Relaxed structures: HfZr3S4Se4

One point defect at a time was put into HfZr3S4Se4: S vacancy (next to 1 Hf and 2 Zr); Se vacancy (next to 1 Hf and 2 Zr). The perfect cell has 36 atoms. Its lattice was held, and the atoms relaxed.

HfZr3S4Se4 (P3m1), relaxed in rVV10:
{"group": "P3m1", "cell": {"a": 7.51, "c": 6.015}, "sites": [["Hf", "1a", 0, 0, 0.0123], ["S", "1b", "1/3", "2/3", 0.2478], ["S", "3d", 0.33, 0.165, 0.2459], ["Se", "1c", "2/3", "1/3", 0.7397], ["Se", "3d", 0.1661, 0.3321, 0.7397], ["Zr", "3d", 0.0001, 0.5001, 0.0145]]}

A neutral S vacancy (next to 1 Hf and 2 Zr) in HfZr3S4Se4 (P3m1), 36-atom cell, relaxed in r2SCAN+D3(BJ):
35
Lattice="-3.7189 6.4413 -6.0203 -7.4378 0 6.0203 3.7189 6.4413 6.0203" pbc="T T T"
Se -3.856 4.388 -1.629
Se -5.577 7.523 -1.523
Se -1.875 7.493 -1.525
Zr -2.147 3.38 -0.117
Zr -5.677 3.247 0.12
Zr 0.009 6.404 0.106
Zr -7.475 6.454 0.1
Hf -3.785 6.501 0.107
Zr -1.878 9.575 0.109
Zr -5.486 9.69 0.115
S -1.922 5.336 1.443
S -9.393 5.379 1.442
S -1.77 11.814 1.433
S -3.69 2.202 1.471
S -5.601 5.412 1.503
S -0.002 8.529 1.52
S -7.459 8.636 1.462
S -3.718 8.553 1.557
Se -3.587 4.387 4.389
Se -7.434 10.589 4.384
Se 0.014 4.303 4.489
Se -5.563 7.494 4.5
Se -1.859 7.526 4.502
Se -3.733 10.741 4.492
Se -5.655 1.106 4.554
Se -7.436 4.216 4.566
Se 1.935 7.549 4.556
Zr -5.29 3.375 5.906
Hf -7.438 12.564 5.878
Hf -3.654 6.502 6.125
Zr 0.028 6.472 6.122
Zr -5.556 9.575 6.133
S -5.514 5.333 7.471
S -1.835 5.409 7.521
S -3.719 8.547 7.581

A neutral S vacancy (next to 1 Hf and 2 Zr) in HfZr3S4Se4 (P3m1), 36-atom cell, relaxed in rVV10:
35
Lattice="-3.7552 6.5042 -6.0154 -7.5103 0 6.0154 3.7552 6.5042 6.0154" pbc="T T T"
Se -3.89 4.425 -1.657
Se -5.631 7.595 -1.554
Se -1.891 7.569 -1.557
Zr -2.167 3.413 -0.112
Zr -5.735 3.28 0.129
Zr -7.55 6.517 0.109
Zr 0.011 6.465 0.113
Hf -3.824 6.567 0.114
Zr -1.897 9.664 0.114
Zr -5.538 9.787 0.12
S -3.725 2.224 1.492
S -9.479 5.431 1.466
S -1.937 5.389 1.464
S -5.657 5.465 1.526
S -0.003 8.613 1.541
S -7.53 8.72 1.481
S -1.794 11.926 1.455
S -3.755 8.641 1.579
Se -3.627 4.426 4.356
Se -7.504 10.695 4.353
Se -5.707 1.117 4.524
Se -7.509 4.26 4.532
Se 0.011 4.342 4.454
Se -5.619 7.571 4.468
Se -1.878 7.598 4.471
Se 1.951 7.623 4.524
Se -3.766 10.843 4.461
Zr -5.343 3.409 5.906
Hf -7.511 12.686 5.882
Zr 0.03 6.538 6.125
Hf -3.688 6.568 6.132
Zr -5.61 9.665 6.139
S -5.574 5.384 7.49
S -1.849 5.459 7.539
S -3.755 8.634 7.604

A neutral Se vacancy (next to 1 Hf and 2 Zr) in HfZr3S4Se4 (P3m1), 36-atom cell, relaxed in r2SCAN+D3(BJ):
35
Lattice="-3.7189 6.4413 -6.0203 -7.4378 0 6.0203 3.7189 6.4413 6.0203" pbc="T T T"
Se -3.736 4.39 -1.516
Se -5.51 7.454 -1.51
Zr -7.521 6.416 0.031
Zr -1.87 3.254 0.064
Zr -5.546 9.648 0.063
Hf -3.978 6.291 0.259
Zr -1.863 9.97 0.254
S 0.01 2.139 1.448
S -9.341 5.38 1.448
S -1.881 5.476 1.387
S -3.634 8.518 1.383
S -0.084 8.539 1.39
S -3.724 2.168 1.468
S -7.419 8.576 1.468
S -1.835 11.98 1.549
S -5.686 5.301 1.56
Se -5.596 1.063 4.391
Se -3.665 4.278 4.445
Se -1.883 7.502 4.39
Se 1.873 7.571 4.441
Se -3.778 10.702 4.437
Se 0.074 4.267 4.493
Se -7.426 4.367 4.499
Se -5.622 7.454 4.505
Se -7.509 10.727 4.507
Hf -7.422 0.088 6.043
Zr -5.507 3.151 6.048
Hf -3.635 6.411 6.047
Zr -0.025 6.542 6.043
Zr -1.922 9.599 6.047
Zr -5.607 9.638 6.084
Zr -7.178 6.28 6.275
S -1.858 5.382 7.467
S -3.729 8.546 7.469
S -5.421 5.308 7.574

A neutral Se vacancy (next to 1 Hf and 2 Zr) in HfZr3S4Se4 (P3m1), 36-atom cell, relaxed in rVV10:
35
Lattice="-3.7552 6.5042 -6.0154 -7.5103 0 6.0154 3.7552 6.5042 6.0154" pbc="T T T"
Se -3.769 4.431 -1.547
Se -5.566 7.529 -1.539
Hf 0.017 0.091 0.033
Zr -7.598 6.477 0.042
Zr -1.89 3.287 0.07
Zr -5.598 9.742 0.069
Hf -4.015 6.354 0.26
Zr -1.88 10.063 0.255
S -1.896 5.528 1.404
S -3.669 8.605 1.402
S -0.082 8.623 1.41
S -3.761 2.187 1.489
S 0.008 2.163 1.471
S -9.429 5.428 1.472
S -7.49 8.661 1.491
S -5.738 5.352 1.58
S -1.857 12.088 1.57
Se -5.648 1.075 4.362
Se -3.702 4.315 4.414
Se -1.9 7.576 4.354
Se 1.89 7.647 4.409
Se -3.815 10.808 4.404
Se 0.075 4.306 4.458
Se -7.499 4.41 4.467
Se -5.681 7.531 4.469
Se -7.582 10.828 4.472
Hf -3.667 6.473 6.047
Zr -0.024 6.609 6.042
Zr -1.945 9.692 6.046
Zr -5.557 3.181 6.054
Zr -5.663 9.731 6.084
Zr -7.249 6.344 6.271
S -1.874 5.433 7.483
S -3.765 8.633 7.485
S -5.481 5.363 7.591
